SrCaTi4O8 (Amm2)

SrCaTi4O8 was built from CaTi2O4 (Cmcm) by replacing 50% of the Ca by Mg in an ordered pattern, then replacing Mg by Sr.

Method
The geometry is from r2SCAN (our DFT code, 500 eV cutoff) under symmetry constraints. Single-point runs followed with BEEF-vdW (VASP). Values from the machine-learned potential MACE-MPA-0 follow a separate relaxation.

Computing times, on virtual CPUs of a shared AMD EPYC server
Method | k-points | One run
r2SCAN (our DFT code) | 12×12×3 | 3.2 min on 1 CPU
r2SCAN (VASP) | 12×12×3 | not given
BEEF-vdW (VASP) | 12×12×3 | not given
r2SCAN+D3(BJ) (our DFT code) | 12×12×3 | 3.6 min on 2 CPUs
HSE06 (our DFT code) | 11×11×3 | 2.6 min on 8 CPUs
MACE-MPA-0 | n/a | under 1 s on 1 CPU
One run is the wall time to compute the 14-atom cell from scratch, at fixed geometry with those k-points, plus any analysis of its bands, orbitals and charges, which differs between methods.

BEEF-vdW is a GGA with nonlocal correlation for dispersion forces, fitted with surface chemistry in mind. The density of states is a broadened average over interpolated bands, and can be 20% or more from the value at the Fermi level itself.

Structure
data_SrCaTi4O8
_symmetry_space_group_name_H-M 'Amm2'
_symmetry_Int_Tables_number 38
_cell_length_a 10.116
_cell_length_b 3.128
_cell_length_c 9.743
_cell_angle_alpha 90
_cell_angle_beta 90
_cell_angle_gamma 90
loop_
_atom_site_label
_atom_site_fract_x
_atom_site_fract_y
_atom_site_fract_z
O1 0.2459 0 0.0006
O2 0.5 0 0.4248
O3 0 0 0.5603
O4 0.1411 0 0.2675
O5 0.3471 0 0.7377
Sr1 0.5 0 0.121
Ca1 0 0 0.8798
Ti1 0.3092 0 0.3771
Ti2 0.184 0 0.6241

Properties
Method | Formation energy (eV/atom) | Volume per atom (Å³) | Bulk modulus (GPa) | Density of states within 0.4 eV of E_F (states/eV per atom)
r2SCAN | −3.195 | 11.01 | n/a | 0.41
MACE-MPA-0 | −3.065 | 11.35 | 178 | n/a
BEEF-vdW | n/a | n/a | n/a | 0.46

It has no band gap in r2SCAN, and the states at the Fermi level are mainly Ti d.

Stability
At 0 K, MACE-MPA-0 finds no imaginary vibration in a supercell of 56 atoms.